Computed properties of Au2ClBr (I41md)

The starting structure is that of AuCl (I4_1/amd), with half of the Cl replaced by Br in one ordered arrangement.

How was it computed?
We optimised the atoms and lattice with plane-wave PBE in Quantum ESPRESSO, keeping the symmetry. We then ran the hybrid PBE0@PBE (GPAW) and SCAN (VASP) on the result. For comparison we relaxed it with the machine-learned potential SevenNet-0+D3(BJ).

Computing times, on virtual CPUs of a shared server
Method | k-points | One run
PBE (Quantum ESPRESSO) | 5×5×5 | 3.7 min on 2 CPUs
SCAN (VASP) | 5×5×5 | not given
PBE0@PBE (GPAW) | 3×3×3 | not given
SevenNet-0+D3(BJ) | n/a | under 1 s on 1 CPU
One run is the wall time to compute the 8-atom cell from scratch, at fixed geometry with those k-points, plus any analysis of its bands, orbitals and charges, which differs between methods.

The formation energy's elemental references include the Br2 molecule.

Where are the atoms?
The crystal is tetragonal (I41md). Its primitive cell in extended XYZ format, in Å:
8
Lattice="3.66 -3.66 4.5129 -3.66 3.66 4.5129 -3.66 -3.66 -4.5129" pbc="T T T"
Cl 0 0 6.392
Cl -3.66 0 4.135
Br 0 0 2.676
Br -3.66 0 0.419
Au -1.866 -3.66 3.364
Au 0 -5.454 1.107
Au 0 -1.866 1.107
Au 1.866 -3.66 3.364

What is known of its stability?
At 0 K, SevenNet-0+D3(BJ) finds almost no stiffness against one strain.

What does the calculation predict?
Method | Band gap (eV) | Formation energy (eV/atom) | Volume per atom (Å³)
PBE | 1.98 | −0.213 | 30.23
PBE0@PBE | 3.67 | n/a | n/a
SevenNet-0+D3(BJ) | n/a | −0.211 | 26.71
SCAN | 2.15 | n/a | n/a

In PBE the gap is direct.